Relaxed structures: BaCaZn2Sn2

One point defect at a time was put into BaCaZn2Sn2: Sn-on-Zn antisite; Ba vacancy. The perfect cell has 24 atoms. Its lattice was held, and the atoms relaxed.

BaCaZn2Sn2 (P-3m1), relaxed in r2SCAN:
{"group": "P-3m1", "cell": {"a": 4.635, "c": 9.012}, "sites": [["Ba", "1a", 0, 0, 0], ["Ca", "1b", 0, 0, 0.5], ["Sn", "2d", "1/3", "2/3", 0.2718], ["Zn", "2d", "1/3", "2/3", 0.7038]]}

BaCaZn2Sn2 (P-3m1), relaxed in r2SCAN+SOC:
{"group": "P-3m1", "cell": {"a": 4.633, "c": 9.014}, "sites": [["Ba", "1a", 0, 0, 0], ["Ca", "1b", 0, 0, 0.5], ["Sn", "2d", "1/3", "2/3", 0.2718], ["Zn", "2d", "1/3", "2/3", 0.7044]]}

A neutral Sn-on-Zn antisite in BaCaZn2Sn2 (P-3m1), 24-atom cell, relaxed in r2SCAN:
{"group": "P3m1", "cell": {"a": 9.27, "c": 9.012}, "sites": [["Ba", "1a", 0, 0, 0.0049], ["Ba", "3d", 0.5009, 0.0017, 0.0059], ["Ca", "1a", 0, 0, 0.4781], ["Ca", "3d", 0.0008, 0.5004, 0.4944], ["Sn", "1b", "1/3", "2/3", 0.7249], ["Sn", "1c", "2/3", "1/3", 0.2714], ["Sn", "1c", "2/3", "1/3", 0.771], ["Sn", "3d", 0.1672, 0.3344, 0.2596], ["Sn", "3d", 0.3181, 0.1591, 0.6999], ["Zn", "1b", "1/3", "2/3", 0.2947], ["Zn", "3d", 0.1692, 0.3385, 0.7203], ["Zn", "3d", 0.3351, 0.1676, 0.3049]]}

A neutral Sn-on-Zn antisite in BaCaZn2Sn2 (P-3m1), 24-atom cell, relaxed in PBEsol (doubtful: it relaxed to a cell whose proportions differ from the given one's by over 8%):
{"group": "P3m1", "cell": {"a": 9.328, "c": 8.375}, "sites": [["Ba", "1b", "1/3", "2/3", 0.9835], ["Ba", "3d", 0.3467, 0.1734, 0.9995], ["Ca", "1b", "1/3", "2/3", 0.5056], ["Ca", "3d", 0.3123, 0.1561, 0.5006], ["Sn", "1a", 0, 0, 0.2486], ["Sn", "1a", 0, 0, 0.7455], ["Sn", "1c", "2/3", "1/3", 0.2897], ["Sn", "3d", 0.178, 0.3561, 0.2554], ["Sn", "3d", 0.5006, 0.0012, 0.7065], ["Zn", "1c", "2/3", "1/3", 0.6594], ["Zn", "3d", 0.1665, 0.333, 0.7185], ["Zn", "3d", 0.5017, 0.0034, 0.342]]}

A neutral Sn-on-Zn antisite in BaCaZn2Sn2 (P-3m1), 24-atom cell, relaxed in r2SCAN+SOC:
{"group": "P3m1", "cell": {"a": 9.267, "c": 9.014}, "sites": [["Ba", "1c", "2/3", "1/3", 0.005], ["Ba", "3d", 0.1677, 0.3355, 0.0058], ["Ca", "1c", "2/3", "1/3", 0.4775], ["Ca", "3d", 0.166, 0.332, 0.4944], ["Sn", "1a", 0, 0, 0.7243], ["Sn", "1b", "1/3", "2/3", 0.2719], ["Sn", "1b", "1/3", "2/3", 0.7718], ["Sn", "3d", 0.3323, 0.1661, 0.2589], ["Sn", "3d", 0.5076, 0.0153, 0.6985], ["Zn", "1a", 0, 0, 0.2941], ["Zn", "3d", 0.0018, 0.5009, 0.3055], ["Zn", "3d", 0.3284, 0.1642, 0.722]]}

A neutral Ba vacancy in BaCaZn2Sn2 (P-3m1), 24-atom cell, relaxed in r2SCAN:
{"group": "P-3m1", "cell": {"a": 9.27, "c": 9.012}, "sites": [["Ba", "3e", 0, 0.5, 0], ["Ca", "1b", 0, 0, 0.5], ["Ca", "3f", 0, 0.5, 0.5], ["Sn", "2d", "1/3", "2/3", 0.7305], ["Sn", "6i", 0.1666, 0.3333, 0.279], ["Zn", "2d", "1/3", "2/3", 0.3063], ["Zn", "6i", 0.1659, 0.3318, 0.6977]]}

A neutral Ba vacancy in BaCaZn2Sn2 (P-3m1), 24-atom cell, relaxed in PBEsol (doubtful: it relaxed to a cell whose proportions differ from the given one's by over 8%):
{"group": "P-3m1", "cell": {"a": 9.328, "c": 8.375}, "sites": [["Ba", "3e", 0, 0.5, 0], ["Ca", "1b", 0, 0, 0.5], ["Ca", "3f", 0, 0.5, 0.5], ["Sn", "2d", "1/3", "2/3", 0.2575], ["Sn", "6i", 0.1667, 0.3334, 0.7053], ["Zn", "2d", "1/3", "2/3", 0.7106], ["Zn", "6i", 0.169, 0.3381, 0.3291]]}

A neutral Ba vacancy in BaCaZn2Sn2 (P-3m1), 24-atom cell, relaxed in r2SCAN+SOC:
{"group": "P-3m1", "cell": {"a": 9.267, "c": 9.014}, "sites": [["Ba", "3e", 0, 0.5, 0], ["Ca", "1b", 0, 0, 0.5], ["Ca", "3f", 0, 0.5, 0.5], ["Sn", "2d", "1/3", "2/3", 0.7306], ["Sn", "6i", 0.1666, 0.3332, 0.2787], ["Zn", "2d", "1/3", "2/3", 0.3058], ["Zn", "6i", 0.1659, 0.3318, 0.6985]]}
